Crystal record: PdNiCuGa (I-4m2)

The starting structure is a calculated one from the Alexandria database (agm005184288).

Method
Our DFT code relaxed the cell in r2SCAN, with our DFT code's soft PAW datasets, plane waves to 500 eV, Gaussian smearing of 0.1 eV. A copy was also relaxed with the hybrid HSE06 (our DFT code).

Computing times, on virtual CPUs of a shared AMD EPYC server
Method | k-points | One run
r2SCAN (our DFT code) | 13×13×13 | 81 s on 1 CPU
TPSS (VASP) | 13×13×13 | not given
rMS-RPBEl (VASP) | 13×13×13 | not given
HSE06 (our DFT code) | 11×11×11 | 58 s on 8 CPUs
HSE12 (our DFT code) | 11×11×11 | 46 s on 8 CPUs
RPA@r2SCAN (VASP) | n/a | not given
One run is the wall time to compute the 4-atom cell from scratch, at fixed geometry with those k-points, plus any analysis of its bands, orbitals and charges, which differs between methods. The RPA's time for a cell covers about twenty starts of its program, on the primitive cell and several k-meshes, which count as one run.

The properties listed below are for a state with no moment on Ni. The plasma energy is the unscreened one, from the bands' slopes on the Fermi surface, which was sampled on a fine grid of its own, and not on the k-mesh. It is not the plasmon's energy, which is shifted by transitions between bands. Among metals that have been measured, Drude fits to optical data mostly come within 10% of such values for simple and noble metals. They are up to about 40% lower for transition metals and their compounds, and lower still for strongly correlated ones. The mean over directions is a root mean square. The resistivity is only the part that phonons cause in a perfect, ordered crystal, by the Boltzmann equation with harmonic phonons and no thermal expansion. In tests, half of 74 compounds measured 1.1 to 2 times r2SCAN's value, or 1.2 to 2.1 times PBEsol's, in part from their defects. A quarter measured more, carbides often several times as much, and a few about a third less than was computed. The mean over directions is the inverse of the mean conductivity, and is near a polycrystal's value. HSE06 tends to make a metal's bands too wide and its moments too large, so a GGA is often nearer to measurement.

Structure
data_PdNiCuGa
_symmetry_space_group_name_H-M 'I-4m2'
_symmetry_Int_Tables_number 119
_cell_length_a 3.853
_cell_length_b 3.853
_cell_length_c 6.778
_cell_angle_alpha 90
_cell_angle_beta 90
_cell_angle_gamma 90
loop_
_atom_site_label
_atom_site_fract_x
_atom_site_fract_y
_atom_site_fract_z
Ni1 0 0 0
Cu1 0.5 0 0.25
Ga1 0 0.5 0.25
Pd1 0 0 0.5

Properties
Property | Method and value
Formation energy (eV/atom) | r2SCAN gives −0.341, HSE06 gives −0.434
Volume per atom (Å³) | r2SCAN gives 12.58, HSE06 gives 12.72
Resistivity from phonons at 300 K (mean over directions), in μΩ cm | r2SCAN gives 4.29
Drude plasma energy (mean over directions), in eV | r2SCAN gives 6.66

It has no band gap in r2SCAN. It has none in HSE06 or HSE12 either.

Stability
At 0 K, r2SCAN finds no imaginary vibration in a supercell of 500 atoms. The RPA's numerical error is about 5 meV per atom in a crystal with a clear gap and 15 in one without, or at times three times that, so it doesn't resolve smaller differences. Its formation energies count from magnetic elements whose own energies can be 0.1 to 0.2 eV per atom off. In RPA@r2SCAN (VASP), at the r2SCAN geometry, this crystal's formation energy from the elements is −0.395 eV/atom.